Relaxed structures: ScAgZnAl

Films of ScAgZnAl with (110) faces were cut to different thicknesses. Each has the bulk's composition, and bare surfaces. The in-plane lattice was held at the bulk's, and all atoms relaxed.

ScAgZnAl (F-43m), relaxed in r2SCAN+SOC:
{"group": "F-43m", "cell": {"a": 6.465}, "sites": [["Ag", "4c", 0.25, 0.25, 0.25], ["Al", "4b", 0, 0, 0.5], ["Sc", "4a", 0, 0, 0], ["Zn", "4d", 0.25, 0.25, 0.75]]}

The (110) surface of ScAgZnAl (F-43m), 4.5 Å film, relaxed in r2SCAN:
8
Lattice="6.4662 0 0 0 4.5723 0 0 0 15.2719" pbc="T T F"
Zn 1.514 0 6.227
Ag 4.929 0 6.321
Al 0.085 2.286 6.623
Sc 3.172 2.286 6.637
Al 3.318 0 8.649
Sc 6.406 0 8.635
Ag 1.696 2.286 8.951
Zn 4.747 2.286 9.045

The (110) surface of ScAgZnAl (F-43m), 4.5 Å film, relaxed in PBEsol:
8
Lattice="6.4256 0 0 0 4.5435 0 0 0 15.2719" pbc="T T F"
Zn 1.509 0 6.253
Ag 4.899 0 6.357
Al 0.066 2.272 6.641
Sc 3.164 2.272 6.624
Al 3.279 0 8.631
Sc 6.377 0 8.648
Ag 1.686 2.272 8.914
Zn 4.722 2.272 9.019

The (110) surface of ScAgZnAl (F-43m), 4.5 Å film, relaxed in r2SCAN+SOC:
8
Lattice="6.4651 0 0 0 4.5715 0 0 0 15.2719" pbc="T T F"
Zn 1.503 0 6.23
Ag 4.939 0 6.338
Al 0.083 2.286 6.629
Sc 3.173 2.286 6.613
Al 3.315 0 8.643
Sc 6.405 0 8.659
Ag 1.706 2.286 8.934
Zn 4.735 2.286 9.042

The (110) surface of ScAgZnAl (F-43m), 6.8 Å film, relaxed in r2SCAN:
12
Lattice="6.4662 0 0 0 4.5723 0 0 0 17.5438" pbc="T T F"
Zn 1.476 0 6.234
Sc 3.177 2.286 6.448
Ag 4.911 0 6.509
Al 0.051 2.286 6.546
Sc 0.069 0 8.772
Al 3.24 0 8.772
Ag 1.711 2.286 8.772
Zn 4.848 2.286 8.772
Ag 4.911 0 11.035
Al 0.051 2.286 10.998
Sc 3.177 2.286 11.095
Zn 1.476 0 11.31

The (110) surface of ScAgZnAl (F-43m), 6.8 Å film, relaxed in PBEsol:
12
Lattice="6.4256 0 0 0 4.5435 0 0 0 17.5438" pbc="T T F"
Zn 1.486 0 6.278
Ag 4.87 0 6.536
Sc 3.171 2.272 6.466
Al 0.038 2.272 6.562
Sc 0.065 0 8.772
Al 3.21 0 8.772
Ag 1.697 2.272 8.772
Zn 4.813 2.272 8.772
Ag 4.87 0 11.008
Al 0.038 2.272 10.982
Sc 3.171 2.272 11.078
Zn 1.486 0 11.266

The (110) surface of ScAgZnAl (F-43m), 6.8 Å film, relaxed in r2SCAN+SOC:
12
Lattice="6.4651 0 0 0 4.5715 0 0 0 17.5438" pbc="T T F"
Zn 1.474 0 6.233
Sc 3.177 2.286 6.449
Ag 4.91 0 6.513
Al 0.051 2.286 6.547
Sc 0.072 0 8.772
Al 3.24 0 8.772
Ag 1.711 2.286 8.772
Zn 4.847 2.286 8.772
Ag 4.91 0 11.03
Al 0.051 2.286 10.997
Sc 3.177 2.286 11.094
Zn 1.474 0 11.311

The (110) surface of ScAgZnAl (F-43m), 9.1 Å film, relaxed in r2SCAN:
16
Lattice="6.4662 0 0 0 4.5723 0 0 0 19.8158" pbc="T T F"
Zn 1.467 0 6.122
Ag 4.862 0 6.446
Sc 3.116 2.286 6.472
Al 0.062 2.286 6.564
Sc 0.082 0 8.662
Al 3.247 0 8.718
Zn 4.864 2.286 8.768
Ag 1.697 2.286 8.896
Ag 4.93 0 10.919
Zn 1.631 0 11.048
Al 0.014 2.286 11.098
Sc 3.315 2.286 11.154
Al 3.296 0 13.252
Sc 6.349 0 13.344
Ag 1.629 2.286 13.37
Zn 4.701 2.286 13.693

The (110) surface of ScAgZnAl (F-43m), 9.1 Å film, relaxed in PBEsol:
16
Lattice="6.4256 0 0 0 4.5435 0 0 0 19.8158" pbc="T T F"
Zn 1.474 0 6.172
Ag 4.832 0 6.486
Sc 3.113 2.272 6.491
Al 0.052 2.272 6.58
Sc 0.076 0 8.686
Al 3.219 0 8.722
Zn 4.832 2.272 8.775
Ag 1.678 2.272 8.89
Ag 4.891 0 10.926
Zn 1.619 0 11.041
Al 0.006 2.272 11.093
Sc 3.288 2.272 11.13
Al 3.265 0 13.236
Sc 6.326 0 13.324
Ag 1.619 2.272 13.33
Zn 4.687 2.272 13.644

The (110) surface of ScAgZnAl (F-43m), 9.1 Å film, relaxed in r2SCAN+SOC:
16
Lattice="6.4651 0 0 0 4.5715 0 0 0 19.8158" pbc="T T F"
Zn 1.465 0 6.121
Ag 4.861 0 6.449
Sc 3.116 2.286 6.471
Al 0.062 2.286 6.563
Sc 0.083 0 8.663
Al 3.248 0 8.718
Zn 4.863 2.286 8.767
Ag 1.698 2.286 8.896
Ag 4.93 0 10.92
Zn 1.631 0 11.049
Al 0.015 2.286 11.098
Sc 3.316 2.286 11.153
Al 3.294 0 13.253
Sc 6.348 0 13.344
Ag 1.629 2.286 13.367
Zn 4.697 2.286 13.695
